Magnetic moments of KNi3F10 (I-42m)

The starting structure is that of RbEu3F10 (Fm-3m), with Eu replaced by Ni, and Rb replaced by K.

VASP relaxed the atoms and the lattice in PBE+U, with PBE PAW potentials (F, K_sv, Ni_pv), a 520 eV cutoff, Gaussian smearing of 0.05 eV, U = 6.2 eV on Ni d and 4×4×4 k-points along the computed cell's own vectors. r2SCAN was run once at that geometry, with no U, from the same starting spins. The spins are collinear and spin–orbit coupling is left out, so no moment has an orbital part. An atom's moment is the part within a sphere round it, so the atoms' moments needn't add up to the cell's. In a test, such moments on V to Ni lay typically 0.2 to 0.4 μB from measured ordered moments. In a test, a search of spin orders like the one below ended with antiparallel spins for three in four known antiferromagnets, and with parallel ones for seven in eight ferromagnets.

Computing times, on virtual CPUs of a shared Intel Xeon server
Method | k-points | Work | Runs | Total CPU time
PBE+U (VASP) | 4×4×4 | 1 cell of 28 atoms, relaxed | 28 | 27 h
r2SCAN (VASP) | 4×4×4 | 1 cell of 28 atoms, fixed geometry | 1 | 2.5 h
A total includes any relaxation, mostly from another method's geometry, and further runs for band edges, spin states, other properties or references, whose cells and meshes can differ.

The relaxed crystal lies within 0.1 Å of the higher symmetry Fm-3m. In a test of crystals so near a higher symmetry, about one in twenty had stopped over 1 meV per atom short of its minimum. The PBE+U formation energy is against the pure elements, each relaxed by the same method but with no U on Ni. It includes the fitted corrections of Wang et al. (2021) that the Materials Project uses: −0.462 eV for each F and −2.541 eV for each Ni. In a test on known compounds, such values lay typically 0.05 eV per atom from measured enthalpies, and over 0.18 in one case of ten. It doesn't show whether the crystal is stable against other compounds.

The crystal is tetragonal (I-42m). Its 28-atom cell in JSON:
{"lattice_angstrom": [[0.0, 5.286, 5.292], [5.286, 0.0, 5.292], [5.286, 5.286, 0.0]], "species": ["F", "F", "F", "F", "F", "F", "F", "F", "F", "F", "F", "F", "F", "F", "F", "F", "F", "F", "F", "F", "K", "K", "Ni", "Ni", "Ni", "Ni", "Ni", "Ni"], "fractional": [[0.8872, 0.3372, 0.8897], [0.1142, 0.1103, 0.6628], [0.6628, 0.1128, 0.1103], [0.1103, 0.1142, 0.1128], [0.3372, 0.8872, 0.8858], [0.8858, 0.8897, 0.8872], [0.8897, 0.8858, 0.3372], [0.1128, 0.6628, 0.1142], [0.1703, 0.8297, 0.5], [0.497, 0.8344, 0.1656], [0.1714, 0.4971, 0.5029], [0.5, 0.5, 0.8297], [0.5, 0.5, 0.1703], [0.5029, 0.8286, 0.4971], [0.1656, 0.503, 0.8344], [0.8344, 0.497, 0.503], [0.503, 0.1656, 0.497], [0.8286, 0.5029, 0.1714], [0.4971, 0.1714, 0.8286], [0.8297, 0.1703, 0.5], [0.75, 0.75, 0.75], [0.25, 0.25, 0.25], [0.2462, 0.2462, 0.7538], [0.2478, 0.756, 0.7522], [0.756, 0.2478, 0.244], [0.244, 0.7522, 0.2478], [0.7522, 0.244, 0.756], [0.7538, 0.7538, 0.2462]]}

Spin moments in μB, in the same order of atoms:
PBE+U: 0.06 0.06 −0.06 0.06 0.06 −0.06 −0.06 −0.06 0.00 −0.19 0.01 0.00 0.00 −0.01 0.19 −0.19 0.19 −0.01 0.01 0.00 0.00 0.00 2.28 2.28 2.28 −2.28 −2.28 −2.28
r2SCAN: 0.07 0.07 −0.07 0.07 0.07 −0.07 −0.07 −0.07 0.00 −0.24 0.01 0.00 0.00 −0.01 0.24 −0.24 0.24 −0.01 0.01 0.00 0.00 0.00 2.13 2.12 2.12 −2.12 −2.12 −2.13

Net spin moment of the 28-atom cell: PBE+U gives 0.00 μB, r2SCAN gives 0.00 μB
Formation energy: PBE+U gives −1.836 eV/atom
Volume: PBE+U gives 10.56 Å³ per atom

In PBE+U the state given has antiparallel spins that cancel, and a gap at the computed k-points. Its spins started with sizes of 3 μB on Ni. The crystal was first relaxed from a start with parallel spins, and two other patterns of signs were then tried at that geometry. The lower lay 58 meV per atom of Ni below the first state, so it was relaxed in its turn and is the one given. The first had parallel spins, with a net moment of 18.00 μB for this cell. An order that wasn't tried may lie lower. The relaxation kept the symmetry of the atoms and their starting spins. Any distortions of under 0.02 Å were then averaged out. The crystal started in the space group Fm-3m and ended in I-42m. That change may belong to this one state at 0 K, and need not be seen in a sample.